CaAuGaAl2 (I4mm)

This crystal was derived from CaPtGaAl2 (I4mm) by replacing Pt by Au.

How was it computed?
Structure relaxed by r2SCAN in our DFT code. Relaxed separately: the hybrid HSE06 (our DFT code).

Computing times, on virtual CPUs of a shared AMD EPYC server
Method | k-points | One run
r2SCAN (our DFT code) | 10×10×10 | 60 s on 1 CPU
SCAN+rVV10 (VASP) | 10×10×10 | not given
MS2 (GPAW) | 10×10×10 | not given
HSE06 (our DFT code) | 8×8×8 | 70 s on 4 CPUs
One run is the wall time to compute the 5-atom cell from scratch, at fixed geometry with those k-points, plus any analysis of its bands, orbitals and charges, which differs between methods.

The plasma energy is the unscreened one, from the bands' slopes on the Fermi surface, which was sampled on a fine grid of its own, and not on the k-mesh. It is not the plasmon's energy, which is shifted by transitions between bands. Among metals that have been measured, Drude fits to optical data mostly come within 10% of such values for simple and noble metals. They are up to about 40% lower for transition metals and their compounds, and lower still for strongly correlated ones. The mean over directions is a root mean square. Spin-orbit coupling can matter with Au: in tests on metals with 5d elements, it lowered the plasma energy by 5% typically and 17% at most. The resistivity is only the part that phonons cause in a perfect, ordered crystal, by the Boltzmann equation with harmonic phonons and no thermal expansion. In tests, half of 74 compounds measured 1.1 to 2 times r2SCAN's value, or 1.2 to 2.1 times PBEsol's, in part from their defects. A quarter measured more, carbides often several times as much, and a few about a third less than was computed. Spin-orbit coupling is left out, and can matter with Au: in tests with Ta, W, Re, Ir and Pt, leaving it out put the resistivity 4 to 36% low. The mean over directions is the inverse of the mean conductivity, and is near a polycrystal's value. HSE06 tends to make a metal's bands too wide and its moments too large, so a GGA is often nearer to measurement.

What does the calculation predict?
Method | Formation energy (eV/atom) | Volume per atom (Å³) | Resistivity from phonons at 300 K (mean over directions), in μΩ cm | Drude plasma energy (mean over directions), in eV
r2SCAN | −0.621 | 19.73 | 11.2 | 5.48
HSE06 | −0.578 | 19.89 | n/a | n/a

It has no band gap in r2SCAN. It has none in HSE06 either.

What is known of its stability?
At 0 K, r2SCAN finds no imaginary vibration in a supercell of 135 atoms.

Where are the atoms?
The crystal is tetragonal (I4mm). Its primitive cell in extended XYZ format, in Å:
5
Lattice="0 -4.1629 0 -4.1629 0 0 2.0815 -2.0815 -5.6919" pbc="T T T"
Al -2.081 -4.163 -2.883
Al 0 -2.081 -2.883
Ca 0 -4.163 -0.008
Ga 0 -4.163 -4.486
Au -2.081 -2.081 -1.355